Orthorhombic NbW2Ga6 from first principles

NbW2Ga6 was built from NbW2Al6 (C222; itself made from WAl2 by substitution) by replacing Al by Ga.

How was it computed?
We optimised the atoms and lattice with plane-wave PBEsol, keeping the symmetry. We then ran r2SCAN on the result. For comparison we relaxed it with the machine-learned potential PET-MAD-S 1.6.

Computing times, on virtual CPUs of a shared Intel Xeon (Granite Rapids) server
Method | k-points | One run
PBEsol | 7×7×5 | 1.8 min on 1 CPU
r2SCAN | 7×7×5 | 84 s on 1 CPU
PET-MAD-S 1.6 | n/a | under 1 s on 1 CPU
One run is the wall time to compute the 9-atom cell from scratch, at fixed geometry with those k-points, plus any analysis of its bands, orbitals and charges, which differs between methods.

A machine-learned potential finds that this structure, once disturbed, distorts and gains at least 13 meV per atom. The density of states is a broadened average over interpolated bands, and can be 20% or more from the value at the Fermi level itself.

Where are the atoms?
The crystal is orthorhombic (C222). Its primitive cell in JSON:
{"lattice_angstrom": [[2.4474, -4.2232, 0.0], [2.4474, 4.2232, 0.0], [0.0, 0.0, 6.6953]], "species": ["Ga", "Ga", "Ga", "Ga", "Ga", "Ga", "Nb", "W", "W"], "fractional": [[0.1698, 0.8302, 0.5], [0.3408, 0.1666, 0.1614], [0.8334, 0.6592, 0.8386], [0.8302, 0.1698, 0.5], [0.6592, 0.8334, 0.1614], [0.1666, 0.3408, 0.8386], [0.5, 0.5, 0.5], [0.5, 0.0, 0.8274], [0.0, 0.5, 0.1726]]}

What does the calculation predict?
Property | Method and value
Formation energy (eV/atom) | PBEsol gives −0.003, PET-MAD-S 1.6 gives −0.019
Volume per atom (Å³) | PBEsol gives 15.38, PET-MAD-S 1.6 gives 15.47
Density of states at E_F (states/eV per atom) | PBEsol gives 0.63, r2SCAN gives 0.57

It has no band gap in PBEsol, and the states at the Fermi level are mainly W d, Ga p and Nb d.

What is known of its stability?
At 0 K, PET-MAD-S 1.6 finds it unstable, with imaginary vibration at the zone centre (down to 31i cm⁻¹).